Co2GaGe (Fm-3m)

The starting structure is a calculated one from the Alexandria database (agm002143786).

Method
We optimised the atoms and lattice with plane-wave PBEsol in VASP, keeping the symmetry. We then ran the hybrid HSE06 (VASP) on the result. For comparison we relaxed it with the machine-learned potential PET-OMat-S and r2SCAN (GPAW).

Computing times, on virtual CPUs of a shared Intel Xeon server
Method | k-points | One run
PBEsol (VASP) | 11×11×11 | not given
r2SCAN (GPAW) | 11×11×11 | 91 s on 6 CPUs
HSE06 (VASP) | 10×10×10 | not given
HSE03 (VASP) | 10×10×10 | not given
RPA@PBEsol (VASP) | n/a | not given
PET-OMat-S | n/a | under 1 s on 1 CPU
PBEsol+DMFT (w2dynamics) | 10×10×10 | not given
One run is the wall time to compute the 4-atom cell from scratch, at fixed geometry with those k-points, plus any analysis of its bands, orbitals and charges, which differs between methods. HSE06 (VASP) takes its exact exchange from every second k-point along each axis. HSE03 (VASP) takes its exact exchange from every second k-point along each axis. The RPA's time for a cell covers about twenty starts of its program, on the primitive cell and several k-meshes, which count as one run. DMFT's k-points and times are for primitive cells, which can have fewer atoms, and one run covers its bands and all the iterations of its loop.

HSE06 tends to make a metal's bands too wide and its moments too large, so a GGA is often nearer to measurement. The density of states is a broadened average over interpolated bands, and can be 20% or more from the value at the Fermi level itself. Bulk Co2GaGe was computed with parallel spins. At its relaxed geometry under PBEsol, one antiparallel start ends about 50 meV per magnetic atom higher, and no other order was tried.

Structure
The crystal is cubic (Fm-3m). Its primitive cell in fractional coordinates:
a, b, c = 4.042, 4.042, 4.042 Å; α, β, γ = 60°, 60°, 60°
Co 0.25 0.25 0.25
Co 0.75 0.75 0.75
Ga 0 0 0
Ge 0.5 0.5 0.5

Properties
Formation energy (eV/atom): PBEsol gives −0.245, PET-OMat-S gives −0.162
Spin moment per atom (μB): PBEsol gives 0.29, HSE06 gives 0.46, r2SCAN gives 0.35
Volume per atom (Å³): PBEsol gives 11.68, PET-OMat-S gives 12.22, r2SCAN gives 11.83
Bulk modulus (GPa): PET-OMat-S gives 156
Density of states within 0.4 eV of E_F (states/eV per atom): PBEsol gives 0.54, HSE06 gives 0.25, r2SCAN gives 0.34

It has no band gap in PBEsol, and the states at the Fermi level are mainly Co d. It has none in HSE06 or HSE03 either. Dynamical mean-field theory (PBEsol+DMFT in w2dynamics; U = 7.3 eV and J = 0.88 eV on Co d) describes the paramagnet at 600 K. Such results depend on U and J. The paramagnet is a Fermi liquid. It has a mass enhancement of 1.6 and no large unscreened d moment.

Stability
At 0 K, PET-OMat-S finds no imaginary vibration in a supercell of 32 atoms. The RPA's numerical error is about 5 meV per atom in a crystal with a clear gap and 15 in one without (40 in a magnetic metal), or at times three times that, so it doesn't resolve smaller differences. Its formation energies count from magnetic elements whose own energies can be 0.1 to 0.2 eV per atom off. In RPA@PBEsol (VASP), at the PBEsol geometry and so with some strain energy, this crystal's formation energy from the elements is −0.075 eV/atom.